Relaxed structures: In3GaP2Sb2

In In3GaP2Sb2, every Ga atom was replaced by B or Al. Each began in the structure of In3GaP2Sb2, and the atoms and the lattice relaxed within its symmetry.

In3GaP2Sb2 (Cm), relaxed in OFR2 (VASP):
{"group": "Cm", "cell": {"a": 14.305, "b": 4.285, "c": 7.471, "beta": 100.2}, "sites": [["Ga", "2a", 0.0108, 0, 0.0231], ["In", "2a", 0.2401, 0.5, 0.2606], ["In", "2a", 0.2587, 0, 0.7339], ["In", "2a", 0.489, 0, 0.4774], ["P", "2a", 0.0586, 0.5, 0.1806], ["P", "2a", 0.307, 0, 0.4254], ["Sb", "2a", 0.0609, 0, 0.6975], ["Sb", "2a", 0.325, 0.5, 0.9515]]}

In3GaP2Sb2 (Cm), relaxed in HSE06 (our DFT code):
{"group": "Cm", "cell": {"a": 14.367, "b": 4.306, "c": 7.505, "beta": 100.16}, "sites": [["Ga", "2a", 0.0104, 0, 0.0224], ["In", "2a", 0.2406, 0.5, 0.2616], ["In", "2a", 0.2587, 0, 0.7341], ["In", "2a", 0.4889, 0, 0.4776], ["P", "2a", 0.0591, 0.5, 0.1814], ["P", "2a", 0.307, 0, 0.4259], ["Sb", "2a", 0.0609, 0, 0.6962], ["Sb", "2a", 0.3244, 0.5, 0.9509]]}

In3GaP2Sb2 (Cm), relaxed in WC (SIESTA):
{"group": "Cm", "cell": {"a": 14.386, "b": 4.314, "c": 7.52, "beta": 100.22}, "sites": [["Ga", "2a", 0.0109, 0, 0.0235], ["In", "2a", 0.2401, 0.5, 0.2615], ["In", "2a", 0.2588, 0, 0.7333], ["In", "2a", 0.4891, 0, 0.4769], ["P", "2a", 0.0587, 0.5, 0.1809], ["P", "2a", 0.3071, 0, 0.4252], ["Sb", "2a", 0.0608, 0, 0.697], ["Sb", "2a", 0.3245, 0.5, 0.9516]]}

In3BP2Sb2 (Cm), unstable to distortion according to a learned potential, relaxed in OFR2 (VASP):
{"group": "Cm", "cell": {"a": 13.93, "b": 4.052, "c": 7.301, "beta": 99.49}, "sites": [["B", "2a", 0.0108, 0, 0.0235], ["In", "2a", 0.2341, 0.5, 0.2462], ["In", "2a", 0.2587, 0, 0.7413], ["In", "2a", 0.4894, 0, 0.4704], ["P", "2a", 0.05, 0.5, 0.1498], ["P", "2a", 0.3037, 0, 0.4261], ["Sb", "2a", 0.0587, 0, 0.7303], ["Sb", "2a", 0.3446, 0.5, 0.9624]]}

In3BP2Sb2 (Cm), unstable to distortion according to a learned potential, relaxed in HSE06 (our DFT code):
{"group": "Cm", "cell": {"a": 13.957, "b": 4.08, "c": 7.301, "beta": 99.46}, "sites": [["B", "2a", 0.0094, 0, 0.0181], ["In", "2a", 0.235, 0.5, 0.2476], ["In", "2a", 0.2596, 0, 0.7433], ["In", "2a", 0.4887, 0, 0.4721], ["P", "2a", 0.0503, 0.5, 0.1505], ["P", "2a", 0.3031, 0, 0.4266], ["Sb", "2a", 0.0589, 0, 0.7298], ["Sb", "2a", 0.345, 0.5, 0.9619]]}

In3BP2Sb2 (Cm), unstable to distortion according to a learned potential, relaxed in WC (SIESTA):
{"group": "Cm", "cell": {"a": 14.004, "b": 4.043, "c": 7.343, "beta": 99.49}, "sites": [["B", "2a", 0.0115, 0, 0.0259], ["In", "2a", 0.2334, 0.5, 0.245], ["In", "2a", 0.2585, 0, 0.7401], ["In", "2a", 0.4893, 0, 0.4693], ["P", "2a", 0.0493, 0.5, 0.1474], ["P", "2a", 0.3037, 0, 0.4256], ["Sb", "2a", 0.0586, 0, 0.733], ["Sb", "2a", 0.3458, 0.5, 0.9637]]}

In3AlP2Sb2 (Cm), relaxed in OFR2 (VASP):
{"group": "Cm", "cell": {"a": 14.316, "b": 4.287, "c": 7.466, "beta": 100.28}, "sites": [["Al", "2a", 0.4884, 0.5, 0.9742], ["In", "2a", 0.011, 0.5, 0.5224], ["In", "2a", 0.2418, 0.5, 0.2663], ["In", "2a", 0.2596, 0, 0.7398], ["P", "2a", 0.1931, 0.5, 0.5748], ["P", "2a", 0.4415, 0, 0.82], ["Sb", "2a", 0.1752, 0, 0.049], ["Sb", "2a", 0.4394, 0.5, 0.3034]]}

In3AlP2Sb2 (Cm), relaxed in HSE06 (our DFT code):
{"group": "Cm", "cell": {"a": 14.374, "b": 4.301, "c": 7.503, "beta": 100.23}, "sites": [["Al", "2a", 0.0114, 0, 0.025], ["In", "2a", 0.2406, 0.5, 0.2607], ["In", "2a", 0.2582, 0, 0.7339], ["In", "2a", 0.4889, 0, 0.4772], ["P", "2a", 0.0587, 0.5, 0.1798], ["P", "2a", 0.3069, 0, 0.4259], ["Sb", "2a", 0.0605, 0, 0.6964], ["Sb", "2a", 0.3249, 0.5, 0.951]]}

In3AlP2Sb2 (Cm), relaxed in WC (SIESTA):
{"group": "Cm", "cell": {"a": 14.383, "b": 4.313, "c": 7.508, "beta": 100.27}, "sites": [["Al", "2a", 0.0119, 0, 0.026], ["In", "2a", 0.2403, 0.5, 0.2609], ["In", "2a", 0.2583, 0, 0.7336], ["In", "2a", 0.489, 0, 0.477], ["P", "2a", 0.0584, 0.5, 0.1793], ["P", "2a", 0.3069, 0, 0.4252], ["Sb", "2a", 0.0604, 0, 0.6965], ["Sb", "2a", 0.3249, 0.5, 0.9515]]}
